BaLa2ZrO6 (R3)

BaLa2ZrO6 was modelled from SrLa2ZrO6 (R3) by replacing Sr by Ba.

Our DFT code relaxed the cell in PBEsol, with our DFT code's soft PAW datasets, plane waves to 420 eV, Gaussian smearing of 0.02 eV. A copy was also relaxed with the hybrid HSE06 (VASP) and the machine-learned potential SevenNet-l3i5.

Computing times, on virtual CPUs of a shared AMD EPYC server
Method | k-points | One run
PBEsol (our DFT code) | 5×5×5 | 30 s on 1 CPU
r2SCAN (our DFT code) | 5×5×5 | 32 s on 1 CPU
mBEEF (VASP) | 5×5×5 | not given
DD-RSH-CAM (our DFT code) | 3×3×3 | 51 s on 1 CPU
HSE06 (VASP) | 3×3×3 | not given
SevenNet-l3i5 | n/a | under 1 s on 1 CPU
One run is the wall time to compute the 10-atom cell from scratch, at fixed geometry with those k-points, plus any analysis of its bands, orbitals and charges, which differs between methods. One run of DD-RSH-CAM (our DFT code) leaves out the run for its permittivity. Semilocal runs correct the energies, forces and stresses of HSE06 (VASP) for a coarse k-mesh, and a single run's time leaves them out.

The HSE06 k-mesh is coarse, which can put its gap about 0.05 eV off.

data_BaLa2ZrO6
_symmetry_space_group_name_H-M 'R3'
_symmetry_Int_Tables_number 146
_cell_length_a 6.076
_cell_length_b 6.076
_cell_length_c 15.574
_cell_angle_alpha 90
_cell_angle_beta 90
_cell_angle_gamma 120
loop_
_atom_site_label
_atom_site_fract_x
_atom_site_fract_y
_atom_site_fract_z
O1 0.0395 0.3447 0.1202
O2 0.2994 0.3908 0.2743
Ba1 0 0 0.9876
Zr1 0 0 0.5131
La1 0 0 0.2184
La2 0 0 0.7266

Ba has 6 O at 2.53 to 2.86 Å; La has 6 O at 2.32 to 2.51 Å; Zr has 6 O at 2.09 to 2.16 Å.

Property | Method and value
Band gap (eV) | PBEsol gives 3.89, HSE06 gives 5.47
Formation energy (eV/atom) | PBEsol gives −3.311, HSE06 gives −3.429, SevenNet-l3i5 gives −3.251
Volume per atom (Å³) | PBEsol gives 16.60, HSE06 gives 16.92, SevenNet-l3i5 gives 17.45
Mean static permittivity | PBEsol gives 20.2
Bulk modulus (GPa) | PBEsol gives 105, SevenNet-l3i5 gives 101
Harmonic-mean electron mass (m_e) | PBEsol gives 0.591, HSE06 gives 0.560

In PBEsol the gap is indirect; the valence edge is mainly O p.

At 0 K, PBEsol finds no imaginary vibration at the zone centre.